Orthorhombic Cu6NiO4 from first principles

The starting structure is that of Li6ZnO4 (P42/nmc), with Zn replaced by Ni, and Li replaced by Cu.

VASP relaxed the atoms and the lattice in PBE+U, with PBE PAW potentials (O, Ni_pv, Cu), a 520 eV cutoff, Gaussian smearing of 0.05 eV, U = 6.2 eV on Ni d and 3×3×5 k-points along the computed cell's own vectors. r2SCAN was run once at that geometry, with no U, from the same starting spins. The spins are collinear and spin–orbit coupling is left out, so no moment has an orbital part. An atom's moment is the part within a sphere round it, so the atoms' moments needn't add up to the cell's. In a test, such moments on V to Ni lay typically 0.2 to 0.4 μB from measured ordered moments. In a test, a search of spin orders like the one below ended with antiparallel spins for three in four known antiferromagnets, and with parallel ones for seven in eight ferromagnets.

Computing times, on virtual CPUs of a shared server
Method | k-points | Work | Runs | Total CPU time
PBE+U (VASP) | 3×3×5 | 1 cell of 22 atoms, relaxed | 44 | 37 h
r2SCAN (VASP) | 3×3×5 | 1 cell of 22 atoms, fixed geometry | 1 | 83 min
A total includes any relaxation, mostly from another method's geometry, and further runs for band edges, spin states, other properties or references, whose cells and meshes can differ.

The atoms moved far, or the cell changed much in shape, as it relaxed. So its bonds may not be those of the starting structure. The PBE+U formation energy is against the pure elements, each relaxed by the same method but with no U on Ni. It includes the fitted corrections of Wang et al. (2021) that the Materials Project uses: −0.687 eV for each O and −2.541 eV for each Ni. In a test on known compounds, such values lay typically 0.05 eV per atom from measured enthalpies, and over 0.18 in one case of ten. It doesn't show whether the crystal is stable against other compounds.

The crystal is orthorhombic (P21212). Its 22-atom cell in extended XYZ format, in Å:
22
Lattice="6.7297 0 -0.0002 0 7.2408 0 0.0002 0 5.4846" pbc="T T T"
O 5.284 7.028 1.686
O 3.853 1.828 4.385
O 1.919 3.821 1.042
O 0.488 1.779 3.828
O 6.24 5.449 3.828
O 2.876 5.4 4.385
O 1.444 0.2 1.686
O 4.809 3.407 1.042
Ni 3.364 3.614 5.123
Ni 6.729 7.234 3.089
Cu 6.729 3.614 0.921
Cu 3.364 7.234 1.806
Cu 2.432 4.715 2.686
Cu 0.932 1.095 0.042
Cu 5.797 6.133 0.042
Cu 4.297 2.513 2.686
Cu 1.669 5.954 0.381
Cu 1.695 2.334 2.347
Cu 5.034 4.894 2.347
Cu 3.364 7.234 4.399
Cu 6.729 3.614 3.813
Cu 5.06 1.274 0.381

Spin moments in μB, in the same order of atoms:
PBE+U: 0.03 0.03 0.03 0.03 0.03 0.03 0.03 0.03 1.75 1.75 0.01 0.01 0.02 0.02 0.02 0.02 0.02 0.02 0.02 0.02 0.02 0.02
r2SCAN: 0.06 0.05 0.06 0.05 0.05 0.05 0.06 0.06 1.58 1.58 0.02 0.02 0.03 0.03 0.03 0.03 0.03 0.03 0.03 0.03 0.03 0.03

Net spin moment of the 22-atom cell: PBE+U gives 4.00 μB, r2SCAN gives 4.00 μB
Formation energy: PBE+U gives −0.602 eV/atom
Volume: PBE+U gives 12.15 Å³ per atom

In PBE+U the state given has parallel spins, and a gap at the computed k-points. Its spins started with sizes of 3 μB on Ni and 1 μB on Cu. The crystal was first relaxed from a start with parallel spins, and one other pattern of signs was then tried at that geometry. The first state was taken further. The other had antiparallel spins that cancel, and lay 37 meV per atom of Ni above it. An order that wasn't tried may lie lower. While the symmetry was kept, the lowest of these states had partly filled d levels and no gap. So it was relaxed again with no symmetry, which lets the d orbitals fill otherwise. That lowered it by 138 meV per atom, and gave the structure and values here. The orders weren't compared again. Any distortions of under 0.02 Å were then averaged out. The crystal started in the space group P42/nmc and ended in P21212. That change may belong to this one state at 0 K, and need not be seen in a sample.